Computed properties of NiCuAsO (P4/nmm)

NiCuAsO was built from PdCuAsO (P4/nmm) by replacing Pd by Ni.

How was it computed?
We optimised the atoms and lattice with plane-wave r2SCAN in VASP, keeping the symmetry. For comparison we relaxed it with PBEsol (VASP) and the machine-learned potential PET-OMAD-S.

Computing times, on virtual CPUs of a shared Intel Xeon server
Method | k-points | One run
r2SCAN (VASP) | 10×10×5 | not given
r2SCAN (GPAW) | 10×10×5 | 4.2 min on 8 CPUs
PBEsol (VASP) | 10×10×5 | not given
PET-OMAD-S | n/a | under 1 s on 1 CPU
PBEsol+DMFT (w2dynamics) | 10×10×4 | not given
One run is the wall time to compute the 8-atom cell from scratch, at fixed geometry with those k-points, plus any analysis of its bands, orbitals and charges, which differs between methods. DMFT's k-points and times are for primitive cells, which can have fewer atoms, and one run covers its bands and all the iterations of its loop.

In a related crystal, the density of states at E_F still moved on a denser k-mesh. The properties listed below are for a state with no moment on Ni. The density of states is a broadened average over interpolated bands, and can be 20% or more from the value at the Fermi level itself.

Where are the atoms?
The crystal is tetragonal (P4/nmm). Its primitive cell in POSCAR format:
NiCuAsO
1.0
-3.7975 0 0
0 -3.7975 0
0 0 8.489
O Cu As Ni
2 2 2 2
Direct
0 0 0.5
0.5 0.5 0.5
0.5 0 0.4515
0 0.5 0.5485
0.5 0 0.154
0 0.5 0.846
0 0 0
0.5 0.5 0

What does the calculation predict?
Property | r2SCAN | PBEsol | PET-OMAD-S
Formation energy (eV/atom) | −0.367 | −0.310 | n/a
Volume per atom (Å³) | 15.30 | 15.08 | 15.18
Bulk modulus (GPa) | n/a | n/a | 84
Density of states at E_F (states/eV per atom) | 0.60 | 0.64 | n/a

It has no band gap in r2SCAN, and the states at the Fermi level are mainly Ni d and Cu d. In GPAW, r2SCAN gives a formation energy of −0.321 eV/atom. The hybrid HSE06 in the program VASP has no result, as it failed a test of convergence. Dynamical mean-field theory (PBEsol+DMFT in w2dynamics; U = 9.4 eV and J = 0.98 eV on Cu d; U = 8.9 eV and J = 0.93 eV on Ni d; a static U of 2 eV on As p and 8 eV on O p) describes the paramagnet at 600 K. Such results depend on U and J, and some true Mott insulators stay metals. The paramagnet is a Fermi liquid. It has a mass enhancement of 2.3 and no large unscreened d moment.

What is known of its stability?
At 0 K, PET-OMAD-S finds no imaginary vibration in a supercell of 32 atoms.